Relaxed structures: In2Ga2AlP5

In In2Ga2AlP5, every Ga atom was replaced by B or Sb. Each began in the structure of In2Ga2AlP5, and the atoms and the lattice relaxed within its symmetry.

In2Sb2AlP5 (Cm), unstable to distortion according to a learned potential, relaxed in PBEsol (VASP):
{"group": "Cm", "cell": {"a": 12.154, "b": 4.131, "c": 10.924, "beta": 116.36}, "sites": [["Al", "2a", 0.1979, 0, 0.7821], ["In", "2a", 0.0031, 0, 0.0127], ["In", "2a", 0.106, 0.5, 0.4066], ["P", "2a", 0.1005, 0.5, 0.1626], ["P", "2a", 0.2006, 0, 0.5612], ["P", "2a", 0.2689, 0.5, 0.9029], ["P", "2a", 0.3764, 0, 0.3502], ["P", "2a", 0.4999, 0.5, 0.775], ["Sb", "2a", 0.3177, 0.5, 0.1791], ["Sb", "2a", 0.429, 0, 0.6177]]}

In2Sb2AlP5 (Cm), held on the lattice of In2Ga2AlP5, relaxed in PBEsol (VASP):
{"group": "Cm", "cell": {"a": 13.176, "b": 3.967, "c": 9.726, "beta": 119.48}, "sites": [["Al", "2a", 0.2939, 0.5, 0.2302], ["In", "2a", 0.425, 0, 0.551], ["In", "2a", 0.491, 0.5, 0.9499], ["P", "2a", 0.1479, 0.5, 0.7064], ["P", "2a", 0.2004, 0, 0.1163], ["P", "2a", 0.2914, 0.5, 0.4618], ["P", "2a", 0.3948, 0, 0.7943], ["P", "2a", 0.451, 0.5, 0.1817], ["Sb", "2a", 0.0584, 0.5, 0.369], ["Sb", "2a", 0.2464, 0, 0.8894]]}
